Relaxed structures: In4P3As

In In4P3As, every In atom was replaced by Al or Ga. Each began in the structure of In4P3As, and the atoms and the lattice relaxed within its symmetry.

In4P3As (R-3m), relaxed in r2SCAN (VASP):
{"group": "R-3m", "cell": {"a": 3.914, "c": 38.553}, "sites": [["As", "3a", 0, 0, 0], ["In", "6c", 0, 0, 0.1262], ["In", "6c", 0, 0, 0.3782], ["P", "3b", 0, 0, 0.5], ["P", "6c", 0, 0, 0.2489]]}

In4P3As (R-3m), relaxed in RPBE (SIESTA):
{"group": "R-3m", "cell": {"a": 4.007, "c": 39.635}, "sites": [["As", "3a", 0, 0, 0], ["In", "6c", 0, 0, 0.1264], ["In", "6c", 0, 0, 0.3788], ["P", "3b", 0, 0, 0.5], ["P", "6c", 0, 0, 0.2488]]}

Al4P3As (R-3m), relaxed in RPBE (SIESTA):
{"group": "R-3m", "cell": {"a": 3.626, "c": 36.294}, "sites": [["Al", "6c", 0, 0, 0.1269], ["Al", "6c", 0, 0, 0.3805], ["As", "3a", 0, 0, 0], ["P", "3b", 0, 0, 0.5], ["P", "6c", 0, 0, 0.2481]]}

Ga4P3As (R-3m), unstable to distortion according to a learned potential, relaxed in PBEsol (VASP):
{"group": "R-3m", "cell": {"a": 3.619, "c": 36.034}, "sites": [["As", "3a", 0, 0, 0], ["Ga", "6c", 0, 0, 0.1268], ["Ga", "6c", 0, 0, 0.3801], ["P", "3b", 0, 0, 0.5], ["P", "6c", 0, 0, 0.2487]]}

Ga4P3As (R-3m), unstable to distortion according to a learned potential, relaxed in RPBE (SIESTA):
{"group": "R-3m", "cell": {"a": 3.724, "c": 37.296}, "sites": [["As", "3a", 0, 0, 0], ["Ga", "6c", 0, 0, 0.1274], ["Ga", "6c", 0, 0, 0.3814], ["P", "3b", 0, 0, 0.5], ["P", "6c", 0, 0, 0.2487]]}

Ga4P3As (R-3m), held on the lattice of In4P3As, relaxed in PBEsol (VASP):
{"group": "R-3m", "cell": {"a": 3.891, "c": 38.264}, "sites": [["As", "3a", 0, 0, 0], ["Ga", "6c", 0, 0, 0.1292], ["Ga", "6c", 0, 0, 0.3834], ["P", "3b", 0, 0, 0.5], ["P", "6c", 0, 0, 0.2515]]}

Ga4P3As (R-3m), held on the lattice of In4P3As, relaxed in RPBE (SIESTA):
{"group": "R-3m", "cell": {"a": 4.007, "c": 39.634}, "sites": [["As", "3a", 0, 0, 0], ["Ga", "6c", 0, 0, 0.1308], ["Ga", "6c", 0, 0, 0.3845], ["P", "3b", 0, 0, 0.5], ["P", "6c", 0, 0, 0.254]]}
